Relaxed structures: Al2NP

Biaxial strain was applied to Al2NP in the (0001) plane. Positive strain is tensile. Indices refer to the conventional cell of the ordered crystal (R3m). The atoms and the rest of the lattice relaxed, so that the only stress is the imposed one.

Al2NP (R3m), -2.4% biaxial strain in the (0001) plane, relaxed in PBEsol (VASP):
{"group": "R3m", "cell": {"a": 3.363, "c": 17.678}, "sites": [["Al", "3a", 0, 0, 0.5172], ["Al", "3a", 0, 0, 0.9877], ["N", "3a", 0, 0, 0.6246], ["P", "3a", 0, 0, 0.1204]]}

Al2NP (R3m), -1.2% biaxial strain in the (0001) plane, relaxed in PBEsol (VASP):
{"group": "R3m", "cell": {"a": 3.404, "c": 17.548}, "sites": [["Al", "3a", 0, 0, 0.0123], ["Al", "3a", 0, 0, 0.4836], ["N", "3a", 0, 0, 0.3753], ["P", "3a", 0, 0, 0.8787]]}

Al2NP (R3m), +1.2% biaxial strain in the (0001) plane, relaxed in PBEsol (VASP):
{"group": "R3m", "cell": {"a": 3.487, "c": 17.328}, "sites": [["Al", "3a", 0, 0, 0.0126], ["Al", "3a", 0, 0, 0.4849], ["N", "3a", 0, 0, 0.3752], ["P", "3a", 0, 0, 0.8773]]}

Al2NP (R3m), +2.4% biaxial strain in the (0001) plane, relaxed in PBEsol (VASP):
{"group": "R3m", "cell": {"a": 3.528, "c": 17.239}, "sites": [["Al", "3a", 0, 0, 0.0128], ["Al", "3a", 0, 0, 0.4854], ["N", "3a", 0, 0, 0.3751], ["P", "3a", 0, 0, 0.8767]]}

Al2NP (R3m), +2.4% biaxial strain in the (0001) plane, other dimensions held, relaxed in PBEsol (VASP):
{"group": "R3m", "cell": {"a": 3.528, "c": 17.441}, "sites": [["Al", "3a", 0, 0, 0.0124], ["Al", "3a", 0, 0, 0.4852], ["N", "3a", 0, 0, 0.3756], ["P", "3a", 0, 0, 0.8768]]}
